Relaxed structures: InGa3As4

One point defect at a time was put into InGa3As4: As vacancy (site 3 of 4); As-on-In antisite; In interstitial. The perfect cell has 32 atoms. Its lattice was held, and the atoms relaxed.

InGa3As4 (Pm), relaxed in r2SCAN+rVV10:
{"group": "Pm", "cell": {"a": 6.687, "b": 4.05, "c": 7.041, "beta": 90.04}, "sites": [["As", "1a", 0.1068, 0, 0.6649], ["As", "1a", 0.6316, 0, 0.3189], ["As", "1b", 0.1308, 0.5, 0.1674], ["As", "1b", 0.6357, 0.5, 0.8497], ["Ga", "1a", 0.0001, 0, 0.3284], ["Ga", "1b", 0.0003, 0.5, 0.8378], ["Ga", "1b", 0.5007, 0.5, 0.1674], ["In", "1a", 0.4979, 0, 0.6654]]}

A neutral As vacancy (site 3 of 4) in InGa3As4 (Pm), 32-atom cell, relaxed in r2SCAN:
31
Lattice="6.7164 0 7.0707 -6.7169 0 7.0712 6.7167 -8.128 -0.0002" pbc="T T T"
As 2.531 -1.844 1.274
In 3.34 -4.125 2.242
As -0.717 0 2.312
Ga 0.028 -4.111 4.71
Ga 6.745 -4.017 4.709
Ga -0.531 0 4.723
As 2.5 -4.165 4.763
As -4.169 0 4.79
Ga 10.097 -6.16 5.545
Ga 3.381 -1.969 5.545
As 5.836 -6.039 5.92
As -0.88 -2.089 5.92
As 5.885 -2.014 5.898
Ga 3.33 -6.139 6.016
Ga -3.386 -1.989 6.017
As 9.175 -6.149 7.887
As 2.458 -1.979 7.887
Ga 0.095 -6.061 8.23
Ga 6.812 -2.067 8.23
As 2.531 -6.284 8.345
Ga 6.731 -6.139 8.254
Ga 0.014 -1.989 8.255
In 3.34 -4.003 9.313
In 3.337 0 9.338
As -0.724 -4.059 9.418
As 5.992 -4.069 9.417
As -0.799 0 9.506
In -3.417 0 10.369
As 2.5 -3.963 11.834
Ga 0.09 0 11.812
As 5.885 -6.114 12.969

A neutral As vacancy (site 3 of 4) in InGa3As4 (Pm), 32-atom cell, relaxed in PBEsol:
31
Lattice="6.6988 0 7.0561 -6.7002 0 7.0574 6.6995 -8.1172 -0.0007" pbc="T T T"
As 2.534 -1.819 1.281
In 3.327 -4.112 2.236
As -0.71 0 2.296
Ga 0.022 -4.107 4.697
Ga 6.722 -4.01 4.696
Ga -0.528 0 4.71
As 2.493 -4.155 4.755
As -4.15 0 4.779
Ga 10.069 -6.16 5.537
Ga 3.369 -1.958 5.537
As 5.828 -6.025 5.907
As -0.872 -2.093 5.908
As 5.868 -2.006 5.882
Ga 3.331 -6.13 6.007
Ga -3.368 -1.987 6.007
As 9.149 -6.14 7.872
As 2.449 -1.977 7.873
Ga 0.098 -6.054 8.208
Ga 6.705 -6.13 8.24
Ga 6.797 -2.063 8.208
Ga 0.005 -1.987 8.241
As 2.534 -6.299 8.338
In 3.326 -4.005 9.292
In 3.335 0 9.321
As -0.727 -4.058 9.395
As 5.973 -4.06 9.394
As -0.816 0 9.483
In -3.419 0 10.373
As 2.493 -3.962 11.811
Ga 0.091 0 11.779
As 5.867 -6.111 12.938

A neutral As vacancy (site 3 of 4) in InGa3As4 (Pm), 32-atom cell, relaxed in r2SCAN+rVV10:
31
Lattice="6.6849 0 7.0392 -6.6895 0 7.0436 6.6872 -8.1007 -0.0022" pbc="T T T"
As 2.524 -1.831 1.272
In 3.324 -4.113 2.23
As -0.704 0 2.301
As 2.489 -4.155 4.745
Ga 0.025 -4.1 4.691
Ga 6.712 -4 4.689
Ga -0.493 0 4.704
As -4.153 0 4.772
Ga 10.039 -6.145 5.515
Ga 3.351 -1.956 5.517
As 5.818 -6.019 5.891
As -0.869 -2.082 5.893
As 5.848 -2.004 5.869
Ga 3.322 -6.122 5.992
Ga -3.365 -1.978 5.994
As 9.13 -6.132 7.85
As 2.442 -1.968 7.852
Ga 6.694 -6.12 8.221
Ga 0.093 -6.041 8.19
Ga 6.78 -2.06 8.188
Ga 0.007 -1.981 8.223
As 2.521 -6.269 8.313
In 3.322 -3.988 9.272
In 3.328 0 9.304
As 5.964 -4.053 9.375
As -0.723 -4.048 9.378
As -0.814 0 9.465
In -3.423 0 10.341
As 2.486 -3.946 11.786
Ga 0.082 0 11.76
As 5.846 -6.096 12.911

A neutral As-on-In antisite in InGa3As4 (Pm), 32-atom cell, relaxed in r2SCAN:
32
Lattice="6.7164 0 7.0707 -6.7169 0 7.0712 6.7167 -8.128 -0.0002" pbc="T T T"
As 2.42 -1.963 1.086
In 3.386 -4.015 2.385
As -0.753 0 2.388
Ga -0.002 -4.067 4.745
Ga 6.715 -4.061 4.745
As 2.474 -4.078 4.835
As -4.24 0 4.81
Ga -0.04 0 4.775
As 2.411 0 4.832
Ga 3.359 -6.117 5.902
As 5.835 -6.083 5.896
Ga 10.073 -6.097 5.87
Ga -3.358 -2.011 5.902
As -0.881 -2.045 5.897
Ga 3.356 -2.031 5.87
As 5.841 -2.019 5.869
As 9.199 -6.052 8.125
As 2.482 -2.076 8.125
As 2.42 -6.165 8.157
Ga -0.041 -6.114 8.218
Ga 6.757 -6.091 8.207
Ga 0.041 -2.037 8.207
Ga 6.676 -2.014 8.218
As -0.704 -4.056 9.435
As 6.013 -4.072 9.435
As -3.362 0 9.439
As -0.632 0 9.396
In 3.337 0 9.418
In 3.385 -4.113 9.455
Ga 0.004 0 11.782
As 2.473 -4.051 11.906
As 5.84 -6.109 12.94

A neutral As-on-In antisite in InGa3As4 (Pm), 32-atom cell, relaxed in PBEsol:
32
Lattice="6.6988 0 7.0561 -6.7002 0 7.0574 6.6995 -8.1172 -0.0007" pbc="T T T"
As 2.425 -1.964 1.08
In 3.374 -4.016 2.38
As -0.748 0 2.384
Ga -0.002 -4.062 4.737
Ga 6.698 -4.055 4.736
As 2.47 -4.072 4.826
As -4.237 0 4.795
Ga -0.031 0 4.761
As 2.425 0 4.817
Ga 3.354 -6.112 5.881
As 5.824 -6.078 5.878
Ga 10.052 -6.086 5.86
Ga -3.346 -2.005 5.882
As -0.875 -2.039 5.879
Ga 3.353 -2.031 5.86
As 5.829 -2.02 5.863
As 2.424 -6.153 8.137
As 9.164 -6.049 8.109
As 2.464 -2.068 8.11
Ga -0.037 -6.106 8.204
Ga 6.721 -6.079 8.189
Ga 0.022 -2.038 8.189
Ga 6.662 -2.011 8.204
As -0.703 -4.055 9.418
In 3.373 -4.101 9.436
As 5.997 -4.062 9.418
As -3.348 0 9.422
As -0.661 0 9.383
In 3.329 0 9.399
Ga -0.009 0 11.768
As 2.47 -4.045 11.883
As 5.829 -6.097 12.92

A neutral As-on-In antisite in InGa3As4 (Pm), 32-atom cell, relaxed in r2SCAN+rVV10:
32
Lattice="6.6849 0 7.0392 -6.6895 0 7.0436 6.6872 -8.1007 -0.0022" pbc="T T T"
As 2.411 -1.954 1.081
In 3.371 -4.001 2.375
As -0.75 0 2.379
Ga -0.004 -4.054 4.725
Ga 6.684 -4.047 4.723
As 2.461 -4.064 4.816
As -4.225 0 4.791
Ga -0.043 0 4.757
As 2.398 0 4.815
Ga 10.029 -6.077 5.841
Ga 3.342 -2.024 5.843
As 5.814 -2.012 5.842
Ga 3.342 -6.097 5.876
As 5.807 -6.061 5.868
Ga -3.345 -2.004 5.878
As -0.881 -2.039 5.87
As 2.408 -6.146 8.123
As 9.156 -6.03 8.087
As 2.468 -2.07 8.09
Ga -0.043 -6.095 8.184
Ga 6.723 -6.068 8.168
Ga 0.036 -2.032 8.17
Ga 6.644 -2.006 8.182
In 3.369 -4.1 9.416
As 5.986 -4.057 9.393
As -0.701 -4.043 9.395
As -3.345 0 9.406
As -0.633 0 9.353
In 3.318 0 9.378
Ga -0.002 0 11.732
As 2.458 -4.037 11.857
As 5.812 -6.089 12.884
